Relaxed structures: PbSnO2

In PbSnO2, every Pb atom was replaced by Sr, Cd or Ba. Each began in the structure of PbSnO2, and the atoms and the lattice relaxed within its symmetry.

CdSnO2 (P4mm), held on the lattice of PbSnO2, relaxed in rev-vdW-DF2 (VASP):
{"group": "P4mm", "cell": {"a": 3.92, "c": 4.938}, "sites": [["Cd", "1a", 0, 0, 0.2127], ["O", "2c", 0, 0.5, 0.9979], ["Sn", "1b", 0.5, 0.5, 0.7915]]}
